Relaxed structures: CuGa2O4

In CuGa2O4, one Ga atom in 8 (4-fold site) was replaced by Al or Si. All runs used one cell of 28 atoms, in which the atoms and the lattice relaxed.

CuGa2O4 (Imma), spin-polarized, relaxed in r2SCAN (our DFT code):
{"group": "Imma", "cell": {"a": 5.673, "b": 5.787, "c": 8.708}, "sites": [["Cu", "4c", 0.25, 0.25, 0.25], ["Ga", "4a", 0, 0, 0], ["Ga", "4e", 0, 0.25, 0.6404], ["O", "8h", 0, 0.0145, 0.2327], ["O", "8i", 0.2355, 0.25, 0.9866]]}

CuGa2O4 (Imma), spin-polarized, relaxed in PBEsol (our DFT code):
{"group": "Imma", "cell": {"a": 5.671, "b": 5.806, "c": 8.707}, "sites": [["Cu", "4c", 0.25, 0.25, 0.25], ["Ga", "4a", 0, 0, 0], ["Ga", "4e", 0, 0.25, 0.6409], ["O", "8h", 0, 0.0153, 0.2324], ["O", "8i", 0.236, 0.25, 0.9876]]}

CuGa2O4 (Imma), spin-polarized, relaxed in vdW-DF2 (VASP):
{"group": "Imma", "cell": {"a": 5.853, "b": 5.982, "c": 9.045}, "sites": [["Cu", "4c", 0.25, 0.25, 0.25], ["Ga", "4a", 0, 0, 0], ["Ga", "4e", 0, 0.25, 0.6403], ["O", "8h", 0, 0.015, 0.2322], ["O", "8i", 0.2351, 0.25, 0.9868]]}

CuGa2O4 (Imma), spin-polarized, relaxed in HSE06 (our DFT code):
{"group": "Imma", "cell": {"a": 5.687, "b": 5.784, "c": 8.695}, "sites": [["Cu", "4c", 0.25, 0.25, 0.25], ["Ga", "4a", 0, 0, 0], ["Ga", "4e", 0, 0.25, 0.6404], ["O", "8h", 0, 0.0148, 0.2331], ["O", "8i", 0.2351, 0.25, 0.9864]]}

CuGa2O4 (Imma), spin-polarized, relaxed in r2SCAN0 (our DFT code):
{"group": "Imma", "cell": {"a": 5.658, "b": 5.748, "c": 8.597}, "sites": [["Cu", "4c", 0.25, 0.25, 0.25], ["Ga", "4a", 0, 0, 0], ["Ga", "4e", 0, 0.25, 0.6398], ["O", "8h", 0, 0.0142, 0.2333], ["O", "8i", 0.2351, 0.25, 0.9871]]}

Al substituting for Ga (4-fold site) in CuGa2O4 (Imma), 1 in 8, spin-polarized, relaxed in r2SCAN (our DFT code):
28
Lattice="-5.6593 0 0 0 -5.7685 0 0 0 8.675" pbc="T T T"
Ga 0 -5.76 0.014
Ga 0 -2.893 0.014
O -4.299 -4.326 0.172
O -1.361 -4.326 0.172
Al -2.83 -4.326 1.206
O 0 -2.791 2.029
O 0 -0.093 2.029
Cu -4.23 -1.442 2.156
Cu -1.43 -1.442 2.156
O -2.83 -2.85 2.273
O -2.83 -0.035 2.273
Ga 0 -4.326 3.117
O -4.165 -4.326 4.226
O -1.494 -4.326 4.226
Ga -2.83 -5.765 4.319
Ga -2.83 -2.887 4.319
O -4.163 -1.442 4.439
O -1.497 -1.442 4.439
Ga 0 -1.442 5.554
O -2.83 -5.686 6.353
O -2.83 -2.966 6.353
Cu -4.242 -4.326 6.51
Cu -1.417 -4.326 6.51
O 0 -5.683 6.666
O 0 -2.97 6.666
Ga -2.83 -1.442 7.461
O -4.329 -1.442 8.562
O -1.331 -1.442 8.562

Al substituting for Ga (4-fold site) in CuGa2O4 (Imma), 1 in 8, spin-polarized, relaxed in PBEsol (our DFT code):
28
Lattice="-5.6572 0 0 0 -5.787 0 0 0 8.6773" pbc="T T T"
Ga 0 -5.778 0.013
Ga 0 -2.903 0.013
O -4.297 -4.34 0.169
O -1.36 -4.34 0.169
Al -2.829 -4.34 1.21
O 0 -2.794 2.027
O 0 -0.099 2.027
Cu -4.226 -1.447 2.156
Cu -1.431 -1.447 2.156
O -2.829 -2.856 2.279
O -2.829 -0.037 2.279
Ga 0 -4.34 3.112
O -4.167 -4.34 4.235
O -1.49 -4.34 4.235
Ga -2.829 -5.784 4.319
Ga -2.829 -2.896 4.319
O -4.164 -1.447 4.431
O -1.493 -1.447 4.431
Ga 0 -1.447 5.56
O -2.829 -5.7 6.351
O -2.829 -2.981 6.351
Cu -4.241 -4.34 6.51
Cu -1.416 -4.34 6.51
O 0 -5.697 6.671
O 0 -2.984 6.671
Ga -2.829 -1.447 7.457
O -4.323 -1.447 8.573
O -1.334 -1.447 8.573

Al substituting for Ga (4-fold site) in CuGa2O4 (Imma), 1 in 8, spin-polarized, relaxed in vdW-DF2 (VASP):
28
Lattice="-5.828 0 0 0 -5.9541 0 0 0 9.0058" pbc="T T T"
Ga 0 -5.942 0.016
Ga 0 -2.99 0.016
O -4.417 -4.466 0.203
O -1.411 -4.466 0.203
Al -2.914 -4.466 1.253
O 0 -2.877 2.102
O 0 -0.1 2.102
Cu -4.351 -1.489 2.232
Cu -1.477 -1.489 2.232
O -2.914 -2.959 2.348
O -2.914 -0.018 2.348
Ga 0 -4.466 3.234
O -4.288 -4.466 4.389
O -1.54 -4.466 4.389
Ga -2.914 -5.95 4.482
Ga -2.914 -2.981 4.482
O -4.285 -1.489 4.601
O -1.543 -1.489 4.601
Ga 0 -1.489 5.765
O -2.914 -5.868 6.591
O -2.914 -3.063 6.591
Cu -4.368 -4.466 6.757
Cu -1.46 -4.466 6.757
O 0 -5.862 6.928
O 0 -3.069 6.928
Ga -2.914 -1.489 7.747
O -4.46 -1.489 8.891
O -1.368 -1.489 8.891

Al substituting for Ga (4-fold site) in CuGa2O4 (Imma), 1 in 8, spin-polarized, relaxed in HSE06 (our DFT code):
28
Lattice="-5.6706 0 0 0 -5.7659 0 0 0 8.6636" pbc="T T T"
Ga 0 -5.757 0.015
Ga 0 -2.892 0.015
O -4.307 -4.324 0.171
O -1.364 -4.324 0.171
Al -2.835 -4.324 1.208
O 0 -2.789 2.028
O 0 -0.094 2.028
Cu -4.239 -1.441 2.152
Cu -1.431 -1.441 2.152
O -2.835 -2.844 2.267
O -2.835 -0.039 2.267
Ga 0 -4.324 3.111
O -4.171 -4.324 4.218
O -1.499 -4.324 4.218
Ga -2.835 -5.762 4.315
Ga -2.835 -2.886 4.315
O -4.168 -1.441 4.436
O -1.502 -1.441 4.436
Ga 0 -1.441 5.548
O -2.835 -5.683 6.349
O -2.835 -2.966 6.349
Cu -4.25 -4.324 6.502
Cu -1.42 -4.324 6.502
O 0 -5.679 6.654
O 0 -2.97 6.654
Ga -2.835 -1.441 7.451
O -4.34 -1.441 8.548
O -1.331 -1.441 8.548

Al substituting for Ga (4-fold site) in CuGa2O4 (Imma), 1 in 8, spin-polarized, relaxed in r2SCAN0 (our DFT code):
28
Lattice="-5.6427 0 0 0 -5.7325 0 0 0 8.5669" pbc="T T T"
Ga 0 -5.724 0.014
Ga 0 -2.874 0.014
O -4.286 -4.299 0.158
O -1.356 -4.299 0.158
Al -2.821 -4.299 1.188
O 0 -2.778 2.007
O 0 -0.088 2.007
Cu -4.219 -1.433 2.129
Cu -1.424 -1.433 2.129
O -2.821 -2.831 2.242
O -2.821 -0.035 2.242
Ga 0 -4.299 3.083
O -4.151 -4.299 4.179
O -1.492 -4.299 4.179
Ga -2.821 -5.729 4.267
Ga -2.821 -2.87 4.267
O -4.148 -1.433 4.38
O -1.495 -1.433 4.38
Ga 0 -1.433 5.48
O -2.821 -5.654 6.28
O -2.821 -2.945 6.28
Cu -4.229 -4.299 6.431
Cu -1.413 -4.299 6.431
O 0 -5.65 6.577
O 0 -2.949 6.577
Ga -2.821 -1.433 7.373
O -4.319 -1.433 8.459
O -1.324 -1.433 8.459

Si substituting for Ga (4-fold site) in CuGa2O4 (Imma), 1 in 8, spin-polarized, relaxed in r2SCAN (our DFT code):
28
Lattice="-5.6398 0 0 0 -5.8126 0 0 0 8.6031" pbc="T T T"
Ga 0 -2.88 0.045
Ga 0 -0.026 0.045
O -4.192 -4.359 0.224
O -1.448 -4.359 0.224
Si -2.82 -4.359 1.19
O 0 -2.833 1.997
O 0 -0.073 1.997
Cu -4.175 -1.453 2.119
Cu -1.464 -1.453 2.119
O -2.82 -5.707 2.153
O -2.82 -3.012 2.153
Ga 0 -4.359 3.067
O -4.149 -4.359 4.199
O -1.491 -4.359 4.199
Ga -2.82 -5.799 4.31
Ga -2.82 -2.92 4.31
O -4.141 -1.453 4.373
O -1.498 -1.453 4.373
Ga 0 -1.453 5.518
O -2.82 -5.738 6.305
O -2.82 -2.981 6.305
Cu -4.239 -4.359 6.454
Cu -1.401 -4.359 6.454
O 0 -5.74 6.654
O 0 -2.979 6.654
Ga -2.82 -1.453 7.387
O -4.303 -1.453 8.506
O -1.336 -1.453 8.506

Si substituting for Ga (4-fold site) in CuGa2O4 (Imma), 1 in 8, spin-polarized, relaxed in PBEsol (our DFT code):
28
Lattice="-5.6328 0 0 0 -5.8278 0 0 0 8.6103" pbc="T T T"
Ga 0 -2.89 0.044
Ga 0 -0.023 0.044
O -4.192 -4.371 0.227
O -1.441 -4.371 0.227
Si -2.816 -4.371 1.196
O 0 -2.826 2.004
O 0 -0.088 2.004
Cu -4.163 -1.457 2.117
Cu -1.47 -1.457 2.117
O -2.816 -5.728 2.161
O -2.816 -3.014 2.161
Ga 0 -4.371 3.062
O -4.148 -4.371 4.206
O -1.485 -4.371 4.206
Ga -2.816 -5.814 4.31
Ga -2.816 -2.928 4.31
O -4.141 -1.457 4.358
O -1.492 -1.457 4.358
Ga 0 -1.457 5.524
O -2.816 -5.748 6.308
O -2.816 -2.993 6.308
Cu -4.234 -4.371 6.455
Cu -1.399 -4.371 6.455
O 0 -5.751 6.662
O 0 -2.991 6.662
Ga -2.816 -1.457 7.387
O -4.292 -1.457 8.53
O -1.341 -1.457 8.53

Si substituting for Ga (4-fold site) in CuGa2O4 (Imma), 1 in 8, spin-polarized, relaxed in vdW-DF2 (VASP):
28
Lattice="-5.8195 0 0 0 -5.996 0 0 0 8.9408" pbc="T T T"
Ga 0 -2.975 0.048
Ga 0 -0.023 0.048
O -4.313 -4.497 0.252
O -1.506 -4.497 0.252
Si -2.91 -4.497 1.232
O 0 -2.91 2.076
O 0 -0.088 2.076
O -2.91 -5.876 2.206
O -2.91 -3.118 2.206
Cu -4.306 -1.499 2.19
Cu -1.514 -1.499 2.19
Ga 0 -4.497 3.187
O -4.277 -4.497 4.36
O -1.543 -4.497 4.36
Ga -2.91 -5.981 4.49
Ga -2.91 -3.013 4.49
O -4.271 -1.499 4.532
O -1.548 -1.499 4.532
Ga 0 -1.499 5.735
O -2.91 -5.92 6.552
O -2.91 -3.074 6.552
Cu -4.366 -4.497 6.719
Cu -1.453 -4.497 6.719
O 0 -5.911 6.923
O 0 -3.083 6.923
Ga -2.91 -1.499 7.687
O -4.444 -1.499 8.847
O -1.376 -1.499 8.847
